Monoclinic Au2ZnSiSe2Te2 from first principles

This crystal was built from Cu2ZnSiSe2Te2 (C2) by replacing Cu by Au.

How was it computed?
Structure relaxed by PBEsol in the program GPAW. Relaxed separately: the hybrid HSE06 (VASP) and r2SCAN (GPAW).

Computing times, on virtual CPUs of a shared Intel Xeon server
Method | k-points | One run
PBEsol (GPAW) | 5×5×5 | 5 min on 2 CPUs
r2SCAN (GPAW) | 5×5×5 | 7 min on 6 CPUs
rMGGAC (VASP) | 5×5×5 | not given
PBE0 (VASP) | 3×3×3 | not given
HSE06 (VASP) | 3×3×3 | not given
One run is the wall time to compute the 8-atom cell from scratch, at fixed geometry with those k-points, plus any analysis of its bands, orbitals and charges, which differs between methods. Semilocal runs correct the energies, forces and stresses of PBE0 (VASP) and HSE06 (VASP) for a coarse k-mesh, and a single run's time leaves them out.

Spin-orbit coupling is left out of the properties listed below, though the crystal holds Te. The HSE06 k-mesh is coarse, which can put its gap about 0.05 eV off.

Where are the atoms?
The crystal is monoclinic (C2). Its primitive cell in JSON:
{"lattice_angstrom": [[6.8228, -2.9596, 0.1377], [6.8228, 2.9596, 0.1377], [-2.5724, 0.0, 5.0588]], "species": ["Si", "Au", "Au", "Zn", "Se", "Se", "Te", "Te"], "fractional": [[0.0176, 0.9824, 0.5], [0.1434, 0.3002, 0.2176], [0.6998, 0.8566, 0.7824], [0.5755, 0.4245, 0.0], [0.867, 0.3551, 0.4247], [0.6449, 0.133, 0.5753], [0.3862, 0.8567, 0.8871], [0.1433, 0.6138, 0.1129]]}

What is known of its stability?
At 0 K, PBEsol finds no imaginary vibration at the zone centre.

What does the calculation predict?
Property | PBEsol | HSE06 | r2SCAN
Band gap (eV) | 0.82 | 1.41 | 1.23
Formation energy (eV/atom) | −0.139 | −0.264 | −0.226
Volume per atom (Å³) | 25.80 | 26.87 | 26.41
Bulk modulus (GPa) | 40 | n/a | 39

In PBEsol the gap is indirect; the valence edge is mainly Au d, Te p and Se p. PBE0 typically makes a semiconductor's gap 0.5 eV too wide. The hybrid PBE0 in the program VASP disagrees on the band gap, giving 2.05 eV. Local-orbital LDA in the program SIESTA has no result, as its relaxation didn't settle in 14 steps. The machine-learned potential PET-OMAD-S+D3(BJ) has no result, as it relaxes the crystal to another structure.